Relaxed structures: Hf2AsP

One point defect at a time was put into Hf2AsP: As vacancy; Hf vacancy (site 2 of 2); C interstitial. The perfect cell has 52 atoms. Its lattice was held, and the atoms relaxed.

A neutral As vacancy in Hf2AsP (R3m), 52-atom cell, relaxed in r2SCAN:
{"group": "R3", "cell": {"a": 13.258, "c": 19.217}, "sites": [["As", "9b", 0.0268, 0.5893, 0.5518], ["As", "9b", 0.0511, 0.1786, 0.2189], ["As", "9b", 0.1044, 0.3611, 0.552], ["As", "9b", 0.1794, 0.1279, 0.5529], ["Hf", "3a", 0, 0, 0.4618], ["Hf", "3a", 0, 0, 0.6454], ["Hf", "9b", 0.0252, 0.59, 0.3115], ["Hf", "9b", 0.0262, 0.5904, 0.1287], ["Hf", "9b", 0.0523, 0.1853, 0.9795], ["Hf", "9b", 0.0525, 0.1833, 0.7941], ["Hf", "9b", 0.1024, 0.3587, 0.129], ["Hf", "9b", 0.1024, 0.3587, 0.3114], ["Hf", "9b", 0.1754, 0.1249, 0.1278], ["Hf", "9b", 0.18, 0.1282, 0.3116], ["P", "3a", 0, 0, 0.0465], ["P", "9b", 0.0257, 0.5896, 0.7218], ["P", "9b", 0.0514, 0.1795, 0.388], ["P", "9b", 0.1023, 0.3582, 0.7217], ["P", "9b", 0.1795, 0.1283, 0.7223]]}

A neutral As vacancy in Hf2AsP (R3m), 52-atom cell, relaxed in PBEsol:
{"group": "R3", "cell": {"a": 13.136, "c": 19.103}, "sites": [["As", "9b", 0.0273, 0.4374, 0.858], ["As", "9b", 0.0515, 0.872, 0.5238], ["As", "9b", 0.1039, 0.7442, 0.8582], ["As", "9b", 0.1788, 0.0511, 0.8576], ["Hf", "3a", 0, 0, 0.4313], ["Hf", "3a", 0, 0, 0.6152], ["Hf", "9b", 0.0254, 0.4359, 0.2815], ["Hf", "9b", 0.0255, 0.4358, 0.0986], ["Hf", "9b", 0.0505, 0.8746, 0.9491], ["Hf", "9b", 0.0516, 0.8717, 0.7651], ["Hf", "9b", 0.1019, 0.7435, 0.0986], ["Hf", "9b", 0.1024, 0.7428, 0.2818], ["Hf", "9b", 0.1829, 0.0523, 0.2826], ["Hf", "9b", 0.184, 0.0518, 0.0978], ["P", "3a", 0, 0, 0.0294], ["P", "9b", 0.0251, 0.4357, 0.6889], ["P", "9b", 0.0511, 0.8716, 0.355], ["P", "9b", 0.103, 0.7438, 0.6889], ["P", "9b", 0.1795, 0.0513, 0.6893]]}

A neutral Hf vacancy (site 2 of 2) in Hf2AsP (R3m), 52-atom cell, relaxed in r2SCAN:
{"group": "R3", "cell": {"a": 13.258, "c": 19.217}, "sites": [["As", "3a", 0, 0, 0.2705], ["As", "9b", 0.0252, 0.5885, 0.9365], ["As", "9b", 0.0511, 0.1782, 0.6033], ["As", "9b", 0.103, 0.3589, 0.9376], ["As", "9b", 0.1814, 0.1284, 0.9365], ["Hf", "3a", 0, 0, 0.8514], ["Hf", "9b", 0.0255, 0.5927, 0.6957], ["Hf", "9b", 0.0283, 0.5925, 0.5145], ["Hf", "9b", 0.0505, 0.1795, 0.3623], ["Hf", "9b", 0.0509, 0.177, 0.179], ["Hf", "9b", 0.1031, 0.3565, 0.6959], ["Hf", "9b", 0.104, 0.3588, 0.5138], ["Hf", "9b", 0.1797, 0.129, 0.6963], ["Hf", "9b", 0.18, 0.1273, 0.5125], ["P", "3a", 0, 0, 0.4387], ["P", "9b", 0.0264, 0.5898, 0.1057], ["P", "9b", 0.0505, 0.1781, 0.7739], ["P", "9b", 0.1015, 0.3567, 0.1047], ["P", "9b", 0.178, 0.1271, 0.1048]]}

A neutral Hf vacancy (site 2 of 2) in Hf2AsP (R3m), 52-atom cell, relaxed in PBEsol:
{"group": "R3", "cell": {"a": 13.136, "c": 19.103}, "sites": [["As", "3a", 0, 0, 0.0368], ["As", "9b", 0.0261, 0.4364, 0.7032], ["As", "9b", 0.0517, 0.8718, 0.3707], ["As", "9b", 0.1032, 0.7445, 0.7041], ["As", "9b", 0.1783, 0.0513, 0.704], ["Hf", "3a", 0, 0, 0.4576], ["Hf", "9b", 0.0237, 0.4362, 0.9451], ["Hf", "9b", 0.0258, 0.4375, 0.1271], ["Hf", "9b", 0.0508, 0.8712, 0.6111], ["Hf", "9b", 0.0528, 0.8726, 0.7951], ["Hf", "9b", 0.1005, 0.7416, 0.9451], ["Hf", "9b", 0.1023, 0.7423, 0.1271], ["Hf", "9b", 0.1772, 0.0512, 0.1287], ["Hf", "9b", 0.1795, 0.0508, 0.9449], ["P", "3a", 0, 0, 0.869], ["P", "9b", 0.0239, 0.4346, 0.5362], ["P", "9b", 0.0502, 0.8748, 0.2045], ["P", "9b", 0.1028, 0.7433, 0.5354], ["P", "9b", 0.1785, 0.0507, 0.5343]]}

A neutral C interstitial in Hf2AsP (R3m), 52-atom cell, relaxed in r2SCAN:
53
Lattice="-7.3543 2.123 -6.4058 5.5157 5.3075 -6.4058 1.8386 -7.4305 -6.4058" pbc="T T T"
C 0.355 -0.212 -16.938
As -1.857 -1.102 -14.527
As 1.868 -1.075 -14.514
As 0.019 2.177 -14.499
Hf -3.656 -2.117 -12.814
Hf 0.02 -2.127 -12.827
Hf 3.652 -2.11 -12.799
Hf 7.326 -2.113 -12.76
Hf -1.808 1.032 -12.835
Hf 1.848 1.054 -12.803
Hf -0.011 4.261 -12.764
P 5.404 -3.295 -11.461
P -1.812 -3.152 -11.39
P 1.831 -3.205 -11.38
P -5.513 -3.045 -11.443
P -3.668 0.009 -11.393
P 0.013 -0.012 -11.382
P -1.853 3.125 -11.396
P 1.832 3.179 -11.363
P 3.708 -0.023 -11.349
P -0.039 6.387 -11.276
Hf 5.69 -1.177 -9.981
Hf 3.644 -4.288 -9.908
Hf -0.008 -4.236 -9.9
Hf -3.655 -4.107 -9.885
Hf 1.84 -1.083 -9.915
Hf -5.508 -1.013 -9.901
Hf -1.836 -1.04 -9.915
Hf -3.693 2.107 -9.908
Hf -0.008 2.102 -9.908
Hf 3.679 2.118 -9.909
Hf -1.936 5.198 -9.89
Hf 1.825 5.293 -9.882
As 3.72 -0.053 -8.184
As -0.017 -6.359 -8.129
As 1.837 -3.186 -8.133
As -1.814 -3.146 -8.104
As -3.687 0.008 -8.098
As 0.001 -0.011 -8.123
As -1.849 3.125 -8.093
As -5.526 3.166 -8.111
As 1.821 3.157 -8.129
As 5.512 3.188 -8.123
Hf -0.034 -4.233 -6.401
Hf 1.847 -1.063 -6.402
Hf -1.843 -1.049 -6.372
Hf -3.7 2.116 -6.354
Hf -0.018 2.093 -6.377
Hf 3.679 2.059 -6.431
P 0.002 -2.111 -4.969
P 1.832 1.042 -4.979
P -1.859 1.061 -4.938
Hf -0.009 0.003 -3.498

A neutral C interstitial in Hf2AsP (R3m), 52-atom cell, relaxed in PBEsol:
53
Lattice="-7.2864 2.1034 -6.3676 5.4648 5.2585 -6.3676 1.8216 -7.362 -6.3676" pbc="T T T"
C 0.319 -0.191 -16.825
As -1.844 -1.094 -14.443
As 1.843 -1.058 -14.446
As 0.018 2.164 -14.411
Hf 0.022 -2.107 -12.752
Hf -1.79 1.018 -12.755
Hf -3.625 -2.103 -12.735
Hf 3.624 -2.091 -12.723
Hf 7.257 -2.091 -12.699
Hf 1.833 1.046 -12.724
Hf -0.014 4.232 -12.682
P 5.369 -3.261 -11.385
P -5.456 -3.034 -11.362
P 1.818 -3.175 -11.31
P -1.79 -3.122 -11.32
P -3.634 0.004 -11.32
P 0.015 -0.013 -11.308
P 3.673 -0.022 -11.273
P -1.834 3.09 -11.323
P 1.814 3.151 -11.292
P -0.056 6.339 -11.191
Hf 3.616 -4.243 -9.853
Hf 5.623 -1.159 -9.916
Hf 1.823 -1.076 -9.859
Hf -1.818 -1.032 -9.859
Hf -3.657 2.085 -9.854
Hf -0.006 2.083 -9.851
Hf 3.647 2.102 -9.854
Hf -0.007 -4.196 -9.846
Hf -3.61 -4.058 -9.822
Hf -5.458 -1.012 -9.847
Hf -1.922 5.135 -9.828
Hf 1.804 5.246 -9.828
As -0.018 -6.299 -8.091
As 1.821 -3.16 -8.088
As -1.789 -3.116 -8.057
As 3.688 -0.053 -8.14
As -3.653 0.006 -8.056
As 0.002 -0.013 -8.08
As -5.474 3.137 -8.074
As 1.807 3.131 -8.085
As 5.463 3.159 -8.083
As -1.835 3.087 -8.046
Hf -0.025 -4.201 -6.357
Hf 1.832 -1.053 -6.362
Hf 3.649 2.041 -6.391
Hf -1.826 -1.038 -6.331
Hf -3.677 2.093 -6.311
Hf -0.016 2.072 -6.336
P 0.005 -2.094 -4.938
P 1.818 1.034 -4.943
P -1.845 1.053 -4.904
Hf -0.009 0.001 -3.486
